Trigonal Pb4SO7 from first principles

Pb4SO7 was modelled from PbO2 (Pa-3) by replacing 12.5% of the O by S in an ordered pattern.

Method
VASP relaxed the cell in r2SCAN, with PBE PAW potentials (O, S, Pb_d), a 520 eV cutoff, Gaussian smearing of 0.1 eV. A copy was also relaxed with the machine-learned potential SevenNet-0.

Computing times, on virtual CPUs of a shared Intel Xeon server
Method | k-points | One run
r2SCAN (VASP) | 6×6×6 | not given
r2SCAN (GPAW) | 6×6×6 | 4.4 min on 8 CPUs
OFR2 (VASP) | 6×6×6 | not given
MS2 (VASP) | 6×6×6 | not given
HSE06 (VASP) | 4×4×4 | not given
SevenNet-0 | n/a | under 1 s on 1 CPU
One run is the wall time to compute the 12-atom cell from scratch, at fixed geometry with those k-points, plus any analysis of its bands, orbitals and charges, which differs between methods.

A machine-learned potential finds that this structure, once disturbed, distorts and gains at least 6 meV per atom. The formation energy's elemental references include the S8 molecule. The density of states is a broadened average over interpolated bands, and can be 20% or more from the value at the Fermi level itself. A review of the runs doubts the density of states, as the average over energy may be far from the value at the Fermi level itself, and can even change the other way.

Structure
data_Pb4SO7
_symmetry_space_group_name_H-M 'R3'
_symmetry_Int_Tables_number 146
_cell_length_a 7.935
_cell_length_b 7.935
_cell_length_c 9.228
_cell_angle_alpha 90
_cell_angle_beta 90
_cell_angle_gamma 120
loop_
_atom_site_label
_atom_site_fract_x
_atom_site_fract_y
_atom_site_fract_z
S1 0 0 0.3792
O1 0 0 0.7059
O2 0.4495 0.0385 0.221
O3 0.2281 0.2599 0.1058
Pb1 0 0 0.9837
Pb2 0.1905 0.3582 0.3169

Properties
Property | Method and value
Formation energy (eV/atom) | r2SCAN gives −0.754, SevenNet-0 gives −0.662
Volume per atom (Å³) | r2SCAN gives 13.98, SevenNet-0 gives 15.45
Density of states within 0.4 eV of E_F (states/eV per atom) | r2SCAN gives 0.44

It has no band gap in r2SCAN, and the states at the Fermi level are mainly O p and S p.

Stability
At 0 K, SevenNet-0 finds it unstable against strain.